Monoclinic La2Cu7AgSi4 from first principles

This crystal was derived from LaAg4Si2 (Cmmm) by replacing 87.5% of the Ag by Cu in an ordered pattern.

Method
We optimised the atoms and lattice with plane-wave r2SCAN in VASP, keeping the symmetry. For comparison we relaxed it with the machine-learned potential PET-OMAD-S.

Computing times, on virtual CPUs of a shared Intel Xeon server
Method | k-points | One run
r2SCAN (VASP) | 5×5×5 | 4.3 min on 16 CPUs
PET-OMAD-S | n/a | under 1 s on 1 CPU
One run is the wall time to compute the 14-atom cell from scratch, at fixed geometry with those k-points, plus any analysis of its bands, orbitals and charges, which differs between methods.

The density of states is a broadened average over interpolated bands, and can be 20% or more from the value at the Fermi level itself. The k-mesh alone can make changes of about 3% in the density of states, so its trend here is hardly resolved.

Structure
Monoclinic, Cm (No. 8), with a = 8.325 Å, b = 8.459 Å, c = 6.666 Å, β = 108.2°
Si 4b (0.203, 0.243, 0.808), 4b (0.300, 0.250, 0.201)
Cu 2a (0.164, 0, 0.635), 2a (0.318, 0, 0.372), 2a (0.870, 0, 0.380), 4b (0.095, 0.227, 0.382), 4b (0.404, 0.246, 0.616)
Ag 2a (0.644, 0, 0.594)
La 2a (0.997, 0, 0.990), 2a (0.503, 0, 0.014)

Properties
Method | Formation energy (eV/atom) | Volume per atom (Å³) | Bulk modulus (GPa) | Density of states within 0.4 eV of E_F (states/eV per atom)
r2SCAN | −0.384 | 15.93 | n/a | 0.32
PET-OMAD-S | −0.398 | 15.47 | 113 | n/a

It has no band gap in r2SCAN.

Stability
At 0 K, PET-OMAD-S finds no imaginary vibration at the zone centre. Its r2SCAN energy of mixing from LaAg4Si2 and LaCu4Si2 in the Cmmm structure is +4 meV/atom.